Relaxed structures: LaYTa2O8

One point defect at a time was put into LaYTa2O8: Ta vacancy (site 1 of 2); La interstitial. The perfect cell has 24 atoms. Its lattice was held, and the atoms relaxed.

LaYTa2O8 (C2), relaxed in r2SCAN+D3(BJ)-ATM:
{"group": "C2", "cell": {"a": 7.102, "b": 11.18, "c": 5.102, "beta": 129.91}, "sites": [["La", "2a", 0, 0.3673, 0], ["O", "4c", 0.1409, 0.7908, 0.896], ["O", "4c", 0.1643, 0.2046, 0.4271], ["O", "4c", 0.2337, 0.034, 0.9586], ["O", "4c", 0.2384, 0.9707, 0.4501], ["Ta", "2a", 0, 0.9011, 0], ["Ta", "2b", 0, 0.0993, 0.5], ["Y", "2b", 0, 0.6322, 0.5]]}

A neutral Ta vacancy (site 1 of 2) in LaYTa2O8 (C2), 24-atom cell, spin-polarized, relaxed in r2SCAN:
23
Lattice="0.2601 -5.6078 3.9217 0.2601 5.6078 3.9217 -7.1159 0 -0.0361" pbc="T T T"
O -6.736 -0.44 1.674
O -3.387 -0.129 1.913
Ta -1.733 1.011 1.935
Y -5.152 1.37 1.998
O -2.957 2.35 2.281
O -5.489 3.221 3.469
O -1.223 0.36 3.676
O -1.422 -5.259 3.925
La -6.766 -1.498 3.851
Ta -6.826 4.471 3.863
O -5.306 0.456 4.006
La -3.284 4.08 4.037
O -4.368 -2.187 4.403
O -3.276 -1.46 4.424
O -1.044 3.246 4.419
O 0.019 -3.4 5.397
O -3.233 -0.594 5.49
Y -1.254 1.289 5.642
O -3.409 2.086 5.626
Ta -4.981 1.057 5.781
O 0.395 -0.404 5.998
O -6.341 2.265 6.167
O -4.75 0.333 7.555

A neutral Ta vacancy (site 1 of 2) in LaYTa2O8 (C2), 24-atom cell, spin-polarized, relaxed in PBEsol:
23
Lattice="0.2589 -5.5651 3.9133 0.2589 5.5651 3.9133 -7.0557 0 -0.0377" pbc="T T T"
O -6.717 -0.416 1.682
O -3.357 -0.143 1.903
Ta -1.698 0.984 1.931
Y -5.098 1.368 1.989
O -2.931 2.328 2.278
O -5.43 3.186 3.46
O -1.215 0.341 3.684
La -6.696 -1.486 3.839
O -1.407 -5.231 3.903
Ta -6.768 4.447 3.85
O -5.252 0.448 3.983
La -3.25 4.042 4.011
O -4.334 -2.172 4.402
O -3.245 -1.443 4.421
O -1.038 3.205 4.398
O 0.03 -3.361 5.378
O -3.209 -0.569 5.497
Y -1.251 1.279 5.627
O -3.377 2.09 5.619
Ta -4.941 1.044 5.765
O -6.653 -0.397 5.935
O -6.302 2.258 6.151
O -4.72 0.326 7.555

A neutral Ta vacancy (site 1 of 2) in LaYTa2O8 (C2), 24-atom cell, spin-polarized, relaxed in r2SCAN+D3(BJ)-ATM:
23
Lattice="0.2587 -5.5901 3.9152 0.2587 5.5901 3.9152 -7.1021 0 -0.0344" pbc="T T T"
O -6.733 -0.434 1.674
O -3.379 -0.136 1.917
Ta -1.728 1.005 1.934
Y -5.141 1.367 1.993
O -2.952 2.344 2.274
O -5.476 3.205 3.466
O -1.224 0.356 3.676
La -6.757 -1.496 3.846
O -1.423 -5.241 3.917
Ta -6.814 4.455 3.857
O -5.294 0.451 3.998
La -3.278 4.066 4.029
O -4.356 -2.181 4.391
O -3.267 -1.453 4.413
O -1.045 3.23 4.408
O 0.021 -3.385 5.392
O -3.226 -0.589 5.481
Y -1.258 1.285 5.637
O -3.404 2.088 5.622
Ta -4.972 1.055 5.771
O 0.395 -0.402 5.988
O -6.333 2.261 6.156
O -4.743 0.333 7.548

A neutral La interstitial in LaYTa2O8 (C2), 24-atom cell, relaxed in r2SCAN:
25
Lattice="0.2601 -5.6078 3.9217 0.2601 5.6078 3.9217 -7.1159 0 -0.0361" pbc="T T T"
O -0.327 2.209 1.56
O 0.066 -0.242 1.875
Y -5.209 1.527 1.942
O -3.366 -0.244 2.046
Ta -1.651 0.855 1.961
O -2.976 2.209 2.361
O -5.642 3.181 3.383
O -1.843 -2.246 3.462
La -6.529 -1.56 3.62
O -1.47 -5.26 3.927
O -5.174 -5.189 3.853
Ta -3.359 -1.057 3.88
O -1.573 0.347 3.917
Ta -6.798 4.556 3.926
O -4.98 0.42 3.955
La -3.627 4.042 4.189
O -4.517 -2.434 4.416
O -1.195 3.362 4.379
O -3.568 2.291 5.715
O -3.418 -0.357 5.816
La -1.391 -1.523 5.882
O -6.487 -0.342 5.914
Ta -4.945 0.98 5.865
Y -1.382 1.752 5.881
O -6.314 2.302 6.011

A neutral La interstitial in LaYTa2O8 (C2), 24-atom cell, relaxed in PBEsol:
25
Lattice="0.2589 -5.5651 3.9133 0.2589 5.5651 3.9133 -7.0557 0 -0.0377" pbc="T T T"
O 0.09 -0.236 1.88
Y -5.164 1.507 1.937
O -3.362 -0.237 2.032
Ta -1.637 0.836 1.957
O -2.961 2.189 2.381
O -5.595 3.16 3.358
O -1.821 -2.242 3.461
La -6.479 -1.55 3.621
O -5.123 -5.152 3.845
O -1.458 -5.243 3.914
Ta -3.328 -1.036 3.864
O -1.556 0.322 3.913
O -4.944 0.414 3.944
Ta -6.741 4.533 3.922
La -3.59 4.01 4.168
O -4.475 -2.412 4.424
O -1.189 3.323 4.363
O -0.054 -3.376 5.444
O -3.532 2.303 5.713
O -3.359 -0.332 5.801
La -1.377 -1.534 5.869
O -6.458 -0.318 5.9
Ta -4.902 0.979 5.851
Y -1.37 1.724 5.868
O -6.265 2.312 5.986
